Relaxed structures: Ga4Al3Sb7

One point defect at a time was put into Ga4Al3Sb7: Al vacancy; Ga vacancy (site 1 of 2); Al-on-Sb antisite (next to 1 Al and 3 Ga). The perfect cell has 28 atoms. Its lattice was held, and the atoms relaxed.

Ga4Al3Sb7 (R3), relaxed in r2SCAN+D4:
{"group": "R3", "cell": {"a": 11.467, "c": 10.609}, "sites": [["Al", "9b", 0.143, 0.7143, 0.8571], ["Ga", "3a", 0, 0, 0.8553], ["Ga", "9b", 0.0475, 0.2377, 0.5244], ["Sb", "3a", 0, 0, 0.1051], ["Sb", "9b", 0.0465, 0.2377, 0.7738], ["Sb", "9b", 0.1436, 0.7142, 0.1079]]}

A neutral Al vacancy in Ga4Al3Sb7 (R3), 28-atom cell, relaxed in r2SCAN:
27
Lattice="5.7551 3.3227 -7.1043 -5.7551 3.3227 -7.1043 0 6.6454 7.1043" pbc="T T T"
Ga 0.012 6.645 -12.725
Ga 2.401 7.183 -9.1
Ga -1.57 8.565 -9.122
Sb 0.899 9.271 -8.359
Sb 1.646 4.746 -8.25
Sb -2.449 6.182 -8.255
Al 0.823 9.045 -5.656
Al 1.641 4.747 -5.573
Al -2.508 6.202 -5.55
Sb 0.812 2.349 -4.717
Sb -3.281 3.779 -4.68
Sb 4.13 5.234 -4.703
Sb -0.006 6.665 -4.694
Sb 3.294 9.489 -4.698
Sb -0.834 10.931 -4.684
Sb -4.124 8.066 -4.484
Al 0.809 2.299 -2.02
Ga -0.06 6.696 -2.003
Al 3.384 9.499 -2
Ga -0.847 10.841 -1.999
Sb -1.898 8.498 -1.223
Sb -0.83 4.267 -1.147
Sb 2.453 7.107 -1.139
Ga -0.765 4.294 1.544
Ga -1.656 8.531 1.452
Ga 2.45 7.052 1.557
Sb 0.184 6.463 5.92

A neutral Al vacancy in Ga4Al3Sb7 (R3), 28-atom cell, relaxed in PBEsol:
27
Lattice="5.7355 3.3114 -7.0779 -5.7355 3.3114 -7.0779 0 6.6228 7.0779" pbc="T T T"
Ga 0.016 6.622 -12.698
Ga 2.384 7.18 -9.052
Ga -1.544 8.546 -9.088
Sb 0.924 9.329 -8.358
Sb 1.636 4.735 -8.226
Sb -2.44 6.167 -8.225
Al 0.817 9.019 -5.654
Al 1.635 4.73 -5.551
Al -2.52 6.199 -5.52
Sb 0.802 2.331 -4.712
Sb -3.27 3.767 -4.66
Sb 4.125 5.218 -4.691
Sb -0.012 6.648 -4.68
Sb 3.282 9.454 -4.678
Sb -0.835 10.898 -4.664
Sb -4.106 8.046 -4.355
Al 0.803 2.267 -2.016
Ga -0.072 6.682 -1.996
Al 3.395 9.473 -1.979
Ga -0.857 10.782 -1.98
Sb -1.98 8.442 -1.255
Sb -0.82 4.247 -1.139
Sb 2.441 7.082 -1.134
Ga -1.661 8.498 1.425
Ga -0.735 4.288 1.55
Ga 2.439 7.005 1.556
Sb 0.25 6.364 5.866

A neutral Al vacancy in Ga4Al3Sb7 (R3), 28-atom cell, relaxed in r2SCAN+D4:
27
Lattice="5.7336 3.3103 -7.0728 -5.7336 3.3103 -7.0728 0 6.6206 7.0728" pbc="T T T"
Ga 0.014 6.619 -12.676
Ga 2.392 7.161 -9.057
Ga -1.559 8.535 -9.083
Sb 0.901 9.253 -8.323
Sb 1.635 4.73 -8.216
Sb -2.441 6.161 -8.217
Al 0.819 9.011 -5.631
Al 1.635 4.729 -5.549
Al -2.503 6.185 -5.52
Sb 0.807 2.339 -4.702
Sb -3.269 3.766 -4.659
Sb 4.117 5.214 -4.685
Sb -0.006 6.641 -4.673
Sb 3.281 9.453 -4.676
Sb -0.832 10.891 -4.664
Sb -4.105 8.042 -4.434
Al 0.806 2.284 -2.014
Ga -0.06 6.672 -1.993
Al 3.374 9.468 -1.989
Ga -0.85 10.797 -1.989
Sb -1.909 8.457 -1.229
Sb -0.824 4.248 -1.14
Sb 2.444 7.081 -1.135
Ga -1.654 8.497 1.439
Ga -0.753 4.28 1.542
Ga 2.441 7.023 1.549
Sb 0.196 6.42 5.882

A neutral Ga vacancy (site 1 of 2) in Ga4Al3Sb7 (R3), 28-atom cell, relaxed in r2SCAN:
27
Lattice="5.7551 3.3227 -7.1043 -5.7551 3.3227 -7.1043 0 6.6454 7.1043" pbc="T T T"
Ga -0.061 6.704 -12.637
Ga -0.822 4.279 -9.131
Sb 1.654 4.752 -8.272
Sb -2.466 6.184 -8.262
Sb 0.81 9.006 -8.249
Al 1.718 4.771 -5.573
Al -2.515 6.22 -5.563
Al 0.907 9.028 -5.553
Sb 4.205 5.465 -4.771
Sb 3.476 9.317 -4.797
Sb 0.827 2.379 -4.699
Sb -3.289 3.777 -4.701
Sb -0.004 6.644 -4.673
Sb -0.829 10.915 -4.687
Ga 4.11 5.233 -2.099
Al -4.121 8.063 -2.088
Al 3.304 9.48 -2.102
Al 0.775 2.411 -1.991
Ga -3.245 3.815 -2.012
Ga -0.011 6.59 -1.979
Sb -1.638 8.542 -1.151
Sb 2.466 7.113 -1.132
Sb -0.851 4.284 -0.932
Ga -1.654 8.475 1.533
Ga 2.432 7.04 1.555
Sb 1.398 4.7 2.33
Sb 0.001 6.641 5.99

A neutral Ga vacancy (site 1 of 2) in Ga4Al3Sb7 (R3), 28-atom cell, relaxed in PBEsol:
27
Lattice="5.7355 3.3114 -7.0779 -5.7355 3.3114 -7.0779 0 6.6228 7.0779" pbc="T T T"
Ga -0.076 6.702 -12.578
Ga -0.819 4.264 -9.095
Sb 1.655 4.738 -8.248
Sb -2.461 6.172 -8.242
Sb 0.809 8.972 -8.217
Al 1.73 4.763 -5.552
Al -2.525 6.211 -5.545
Al 0.928 8.997 -5.518
Sb 4.219 5.541 -4.789
Sb 3.533 9.213 -4.812
Sb 0.825 2.374 -4.683
Sb -3.274 3.759 -4.681
Sb -0.825 10.881 -4.673
Sb -0.012 6.619 -4.648
Ga 4.096 5.225 -2.114
Al -4.112 8.032 -2.105
Al 3.297 9.447 -2.114
Al 0.754 2.42 -1.978
Ga -3.209 3.809 -1.996
Ga -0.015 6.541 -1.958
Sb -1.635 8.505 -1.152
Sb 2.457 7.09 -1.123
Sb -0.849 4.266 -0.816
Ga -1.653 8.424 1.527
Ga 2.417 6.993 1.565
Sb 1.294 4.664 2.282
Sb 0.004 6.619 5.97

A neutral Ga vacancy (site 1 of 2) in Ga4Al3Sb7 (R3), 28-atom cell, relaxed in r2SCAN+D4:
27
Lattice="5.7336 3.3103 -7.0728 -5.7336 3.3103 -7.0728 0 6.6206 7.0728" pbc="T T T"
Ga -0.063 6.683 -12.578
Ga -0.819 4.263 -9.09
Sb 1.65 4.734 -8.237
Sb -2.457 6.162 -8.228
Sb 0.807 8.972 -8.212
Al 1.716 4.754 -5.548
Al -2.509 6.199 -5.539
Al 0.908 8.994 -5.526
Sb 4.195 5.463 -4.757
Sb 3.477 9.268 -4.785
Sb 0.824 2.371 -4.677
Sb -3.275 3.762 -4.679
Sb -0.006 6.618 -4.65
Sb -0.827 10.875 -4.667
Ga 4.094 5.215 -2.094
Al -4.108 8.032 -2.086
Al 3.293 9.444 -2.098
Al 0.768 2.407 -1.979
Ga -3.227 3.802 -2
Ga -0.012 6.56 -1.967
Sb 2.457 7.087 -1.126
Sb -1.634 8.509 -1.149
Sb -0.848 4.268 -0.899
Ga -1.648 8.439 1.525
Ga 2.421 7.009 1.551
Sb 1.372 4.677 2.309
Sb 0.002 6.617 5.963

A neutral Al-on-Sb antisite (next to 1 Al and 3 Ga) in Ga4Al3Sb7 (R3), 28-atom cell, relaxed in r2SCAN:
28
Lattice="5.7551 3.3227 -7.1043 -5.7551 3.3227 -7.1043 0 6.6454 7.1043" pbc="T T T"
Ga -0.02 6.662 -12.662
Ga -1.641 8.546 -9.125
Sb 1.638 4.782 -8.263
Sb -2.484 6.174 -8.251
Sb 0.842 8.989 -8.267
Al 1.646 4.758 -5.583
Al -2.464 6.174 -5.57
Al 0.839 9.024 -5.589
Sb 0.813 2.372 -4.698
Sb -3.301 3.785 -4.684
Sb 4.123 5.262 -4.683
Sb 0.004 6.657 -4.662
Sb -4.135 8.072 -4.687
Sb 3.321 9.476 -4.705
Sb -0.836 10.924 -4.695
Al 0.768 2.423 -2.018
Ga -3.155 3.809 -2.018
Ga -0.035 6.509 -1.988
Al -4.101 8.071 -2.014
Al 3.277 9.5 -2.027
Ga -0.826 10.919 -2.037
Al -0.854 4.294 -1.116
Sb 2.442 7.109 -1.149
Sb -1.609 8.526 -1.146
Ga -0.801 4.27 1.385
Ga 2.455 7.104 1.515
Ga -1.652 8.542 1.514
Sb -0.006 6.661 5.986

A neutral Al-on-Sb antisite (next to 1 Al and 3 Ga) in Ga4Al3Sb7 (R3), 28-atom cell, relaxed in PBEsol:
28
Lattice="5.7355 3.3114 -7.0779 -5.7355 3.3114 -7.0779 0 6.6228 7.0779" pbc="T T T"
Ga -0.023 6.64 -12.615
Ga -1.64 8.518 -9.087
Sb 1.629 4.77 -8.236
Sb -2.475 6.151 -8.224
Sb 0.837 8.951 -8.243
Al 1.639 4.741 -5.563
Al -2.454 6.152 -5.55
Al 0.838 8.995 -5.571
Sb 0.811 2.359 -4.68
Sb -3.292 3.77 -4.664
Sb 4.109 5.247 -4.664
Sb -4.122 8.045 -4.671
Sb 3.315 9.442 -4.69
Sb -0.834 10.888 -4.678
Sb 0.005 6.637 -4.638
Al 0.761 2.422 -2.006
Ga -3.142 3.797 -2.009
Ga -0.037 6.484 -1.975
Al -4.086 8.041 -2.003
Al 3.267 9.47 -2.019
Ga -0.825 10.881 -2.029
Al -0.852 4.276 -1.115
Sb 2.43 7.087 -1.147
Sb -1.598 8.497 -1.143
Ga -0.797 4.254 1.381
Ga 2.448 7.079 1.507
Ga -1.647 8.515 1.508
Sb -0.003 6.639 5.964

A neutral Al-on-Sb antisite (next to 1 Al and 3 Ga) in Ga4Al3Sb7 (R3), 28-atom cell, relaxed in r2SCAN+D4:
28
Lattice="5.7336 3.3103 -7.0728 -5.7336 3.3103 -7.0728 0 6.6206 7.0728" pbc="T T T"
Ga -0.02 6.637 -12.605
Ga -1.637 8.514 -9.082
Sb 1.631 4.765 -8.228
Sb -2.475 6.15 -8.215
Sb 0.839 8.954 -8.232
Al 1.639 4.741 -5.558
Al 0.836 8.991 -5.565
Al -2.454 6.151 -5.545
Sb 0.81 2.364 -4.675
Sb -3.287 3.77 -4.662
Sb 4.108 5.242 -4.661
Sb -4.121 8.042 -4.668
Sb 3.31 9.44 -4.687
Sb -0.833 10.884 -4.675
Sb 0.004 6.634 -4.64
Al 0.763 2.417 -2.005
Ga -3.144 3.794 -2.007
Ga -0.035 6.482 -1.978
Al -4.085 8.041 -2.005
Al 3.266 9.464 -2.019
Ga -0.824 10.878 -2.027
Al -0.852 4.28 -1.112
Sb 2.432 7.084 -1.145
Sb -1.601 8.494 -1.143
Ga -0.799 4.25 1.379
Ga 2.445 7.079 1.509
Ga -1.645 8.51 1.507
Sb -0.005 6.637 5.959
